Crystal record: TiZrV2Si2 (I4mm)

TiZrV2Si2 was modelled from HfZrTa2Si2 (I4mm) by replacing Hf by Ti, then replacing Ta by V.

Method
Structure relaxed by r2SCAN in a DFT program. Relaxed separately: the hybrid HSE06, PBEsol and the machine-learned potential MACE-MPA-0.

Computing times, on virtual CPUs of a shared AMD EPYC server
Method | k-points | One run
r2SCAN | 10×10×10 | 79 s on 1 CPU
PBEsol | 10×10×10 | 45 s on 1 CPU
r2SCAN+SOC | 10×10×10 | 1.9 min on 1 CPU
HSE06 | 8×8×8 | 55 s on 4 CPUs
MACE-MPA-0 | n/a | under 1 s on 1 CPU
One run is the wall time to compute the 6-atom cell from scratch, at fixed geometry with those k-points, plus any analysis of its bands, orbitals and charges, which differs between methods.

HSE06 tends to make a metal's bands too wide and its moments too large, so a GGA is often nearer to measurement. The density of states is a broadened average over interpolated bands, and can be 20% or more from the value at the Fermi level itself.

Properties
Property | r2SCAN | HSE06 | PBEsol | MACE-MPA-0
Formation energy (eV/atom) | −0.732 | −0.797 | −0.734 | −0.679
Volume per atom (Å³) | 15.41 | 15.22 | 15.07 | 15.43
Bulk modulus (GPa) | n/a | n/a | 166 | 138
Density of states at E_F (states/eV per atom) | 0.52 | 0.40 | 0.57 | n/a
Shear modulus (GPa) | n/a | n/a | 63 | 77
Highest phonon at Γ (cm⁻¹) | 398 | 405 | 400 | 361

It has no band gap in r2SCAN, and the states at the Fermi level are mainly V d and Ti d. It has none in HSE06 either.

Stability
At 0 K, r2SCAN finds no imaginary vibration at the zone centre, though MACE-MPA-0 finds it unstable, with imaginary vibration in a supercell of 24 atoms (down to 100i cm⁻¹).

Structure
The crystal is tetragonal (I4mm). Its primitive cell in fractional coordinates:
a, b, c = 3.621, 3.621, 7.503 Å; α, β, γ = 103.96°, 76.04°, 90°
Si 0.5477 0.4523 0.9046
Si 0.8049 0.1951 0.3902
Zr 0.3562 0.6438 0.2877
Ti 0.0026 0.9974 0.9948
V 0.6755 0.8245 0.649
V 0.1755 0.3245 0.649